Relaxed structures: WMoSe4

The amount of As in WMoSe4 was varied, by putting it in place of one Se atom (site 2 of 4) in cells of 36 and 12 atoms. In each cell the atoms and the lattice relaxed.

As substituting for Se (site 2 of 4) in WMoSe4 (P-3m1), 4.17% As, relaxed in rev-vdW-DF2 (VASP):
{"group": "P31m", "cell": {"a": 5.729, "c": 25.913}, "sites": [["As", "1a", 0, 0, 0.8071], ["Mo", "1a", 0, 0, 0.6268], ["Mo", "2b", "1/3", "2/3", 0.6271], ["Mo", "3c", 0, 0.3333, 0.376], ["Se", "1a", 0, 0, 0.3113], ["Se", "1a", 0, 0, 0.4407], ["Se", "1a", 0, 0, 0.9375], ["Se", "2b", "1/3", "2/3", 0.3114], ["Se", "2b", "1/3", "2/3", 0.4407], ["Se", "2b", "1/3", "2/3", 0.808], ["Se", "2b", "1/3", "2/3", 0.9377], ["Se", "3c", 0, 0.332, 0.6916], ["Se", "3c", 0, 0.3333, 0.0594], ["Se", "3c", 0, 0.3333, 0.1895], ["Se", "3c", 0, 0.3337, 0.5623], ["W", "1a", 0, 0, 0.1245], ["W", "2b", "1/3", "2/3", 0.1245], ["W", "3c", 0, 0.332, 0.8724]]}
